Relaxed structures: InGa2AlO6

One point defect at a time was put into InGa2AlO6: Ga-on-Al antisite; Ga vacancy (site 2 of 2); In vacancy. The perfect cell has 40 atoms. Its lattice was held, and the atoms relaxed.

A neutral Ga-on-Al antisite in InGa2AlO6 (R3), 40-atom cell, relaxed in PBE (VASP):
{"group": "R3", "cell": {"a": 10.286, "c": 13.655}, "sites": [["Al", "9b", 0.0002, 0.5003, 0.3529], ["Ga", "3a", 0, 0, 0.142], ["Ga", "3a", 0, 0, 0.3565], ["Ga", "3a", 0, 0, 0.8525], ["Ga", "9b", 0.1662, 0.8324, 0.1861], ["Ga", "9b", 0.1672, 0.336, 0.4764], ["In", "3a", 0, 0, 0.6365], ["In", "9b", 0.0013, 0.5005, 0.6361], ["O", "9b", 0.0017, 0.8232, 0.0862], ["O", "9b", 0.0022, 0.324, 0.0857], ["O", "9b", 0.0112, 0.847, 0.7537], ["O", "9b", 0.0157, 0.7002, 0.5864], ["O", "9b", 0.0159, 0.2, 0.5848], ["O", "9b", 0.0165, 0.1529, 0.2491], ["O", "9b", 0.1705, 0.6796, 0.0883], ["O", "9b", 0.1822, 0.0342, 0.9185]]}

A neutral Ga vacancy (site 2 of 2) in InGa2AlO6 (R3), 40-atom cell, spin-polarized, relaxed in PBE (VASP):
{"group": "R3", "cell": {"a": 10.286, "c": 13.655}, "sites": [["Al", "3a", 0, 0, 0.3519], ["Al", "9b", 0.1655, 0.3358, 0.689], ["Ga", "3a", 0, 0, 0.1409], ["Ga", "9b", 0.1607, 0.8263, 0.4738], ["Ga", "9b", 0.1636, 0.3372, 0.1854], ["In", "3a", 0, 0, 0.6678], ["In", "9b", 0.1635, 0.8293, 0.9671], ["O", "9b", 0.0033, 0.8283, 0.0809], ["O", "9b", 0.0051, 0.328, 0.0899], ["O", "9b", 0.0109, 0.6976, 0.5796], ["O", "9b", 0.0127, 0.8315, 0.7504], ["O", "9b", 0.0148, 0.1952, 0.591], ["O", "9b", 0.0181, 0.1512, 0.25], ["O", "9b", 0.1651, 0.4573, 0.587], ["O", "9b", 0.169, 0.1543, 0.4181]]}

A neutral In vacancy in InGa2AlO6 (R3), 40-atom cell, spin-polarized, relaxed in PBE (VASP):
{"group": "R3", "cell": {"a": 10.286, "c": 13.655}, "sites": [["Al", "3a", 0, 0, 0.3534], ["Al", "9b", 0.0084, 0.5082, 0.3537], ["Ga", "3a", 0, 0, 0.1419], ["Ga", "3a", 0, 0, 0.8254], ["Ga", "9b", 0.0003, 0.5007, 0.8543], ["Ga", "9b", 0.004, 0.5041, 0.14], ["In", "9b", 0.0032, 0.5005, 0.6367], ["O", "9b", 0.0027, 0.8229, 0.0873], ["O", "9b", 0.0076, 0.8382, 0.7571], ["O", "9b", 0.0109, 0.3439, 0.7526], ["O", "9b", 0.0119, 0.6987, 0.5884], ["O", "9b", 0.0167, 0.1504, 0.2531], ["O", "9b", 0.0224, 0.2181, 0.584], ["O", "9b", 0.1697, 0.1536, 0.4215], ["O", "9b", 0.1819, 0.0359, 0.919]]}
